Relaxed structures: Sr2ZrTiO6

Biaxial strain was applied to Sr2ZrTiO6 in the (111) plane. Positive strain is tensile. The atoms and the rest of the lattice relaxed, so that the only stress is the imposed one.

Sr2ZrTiO6 (Fm-3m), -2% biaxial strain in the (111) plane, relaxed in r2SCAN (VASP):
{"group": "R-3m", "cell": {"a": 5.584, "c": 14.187}, "sites": [["O", "18h", 0.0086, 0.5043, 0.747], ["Sr", "6c", 0, 0, 0.2524], ["Ti", "3a", 0, 0, 0], ["Zr", "3b", 0, 0, 0.5]]}

Sr2ZrTiO6 (Fm-3m), -2% biaxial strain in the (111) plane, relaxed in PBEsol (GPAW):
{"group": "R-3m", "cell": {"a": 5.556, "c": 14.127}, "sites": [["O", "18h", 0.0078, 0.5039, 0.7471], ["Sr", "6c", 0, 0, 0.2527], ["Ti", "3a", 0, 0, 0], ["Zr", "3b", 0, 0, 0.5]]}

Sr2ZrTiO6 (Fm-3m), -1% biaxial strain in the (111) plane, relaxed in r2SCAN (VASP):
{"group": "R-3m", "cell": {"a": 5.641, "c": 14.068}, "sites": [["O", "18h", 0.0092, 0.5046, 0.7473], ["Sr", "6c", 0, 0, 0.2511], ["Ti", "3a", 0, 0, 0], ["Zr", "3b", 0, 0, 0.5]]}

Sr2ZrTiO6 (Fm-3m), -1% biaxial strain in the (111) plane, relaxed in PBEsol (GPAW):
{"group": "R-3m", "cell": {"a": 5.613, "c": 14.003}, "sites": [["O", "18h", 0.0085, 0.5042, 0.2474], ["Sr", "6c", 0, 0, 0.2487], ["Ti", "3b", 0, 0, 0.5], ["Zr", "3a", 0, 0, 0]]}

Sr2ZrTiO6 (Fm-3m), +1% biaxial strain in the (111) plane, relaxed in r2SCAN (VASP):
{"group": "R-3m", "cell": {"a": 5.755, "c": 13.854}, "sites": [["O", "18h", 0.0102, 0.5051, 0.2479], ["Sr", "6c", 0, 0, 0.251], ["Ti", "3b", 0, 0, 0.5], ["Zr", "3a", 0, 0, 0]]}

Sr2ZrTiO6 (Fm-3m), +1% biaxial strain in the (111) plane, relaxed in PBEsol (GPAW):
{"group": "R-3m", "cell": {"a": 5.726, "c": 13.779}, "sites": [["O", "18h", 0.0096, 0.5048, 0.248], ["Sr", "6c", 0, 0, 0.2511], ["Ti", "3b", 0, 0, 0.5], ["Zr", "3a", 0, 0, 0]]}

Sr2ZrTiO6 (Fm-3m), +2% biaxial strain in the (111) plane, relaxed in r2SCAN (VASP):
{"group": "R-3m", "cell": {"a": 5.812, "c": 13.758}, "sites": [["O", "18h", 0.0106, 0.5053, 0.2481], ["Sr", "6c", 0, 0, 0.2519], ["Ti", "3b", 0, 0, 0.5], ["Zr", "3a", 0, 0, 0]]}

Sr2ZrTiO6 (Fm-3m), +2% biaxial strain in the (111) plane, relaxed in PBEsol (GPAW):
{"group": "R-3m", "cell": {"a": 5.783, "c": 13.679}, "sites": [["O", "18h", 0.01, 0.505, 0.7483], ["Sr", "6c", 0, 0, 0.2479], ["Ti", "3a", 0, 0, 0], ["Zr", "3b", 0, 0, 0.5]]}

Sr2ZrTiO6 (Fm-3m), +2% biaxial strain in the (111) plane, other dimensions held, relaxed in r2SCAN (VASP):
{"group": "R-3m", "cell": {"a": 5.812, "c": 13.957}, "sites": [["O", "18h", 0.0102, 0.5051, 0.2479], ["Sr", "6c", 0, 0, 0.2513], ["Ti", "3b", 0, 0, 0.5], ["Zr", "3a", 0, 0, 0]]}

Sr2ZrTiO6 (Fm-3m), +2% biaxial strain in the (111) plane, other dimensions held, relaxed in PBEsol (GPAW):
{"group": "R-3m", "cell": {"a": 5.783, "c": 13.887}, "sites": [["O", "18h", 0.0096, 0.5048, 0.7481], ["Sr", "6c", 0, 0, 0.2486], ["Ti", "3a", 0, 0, 0], ["Zr", "3b", 0, 0, 0.5]]}
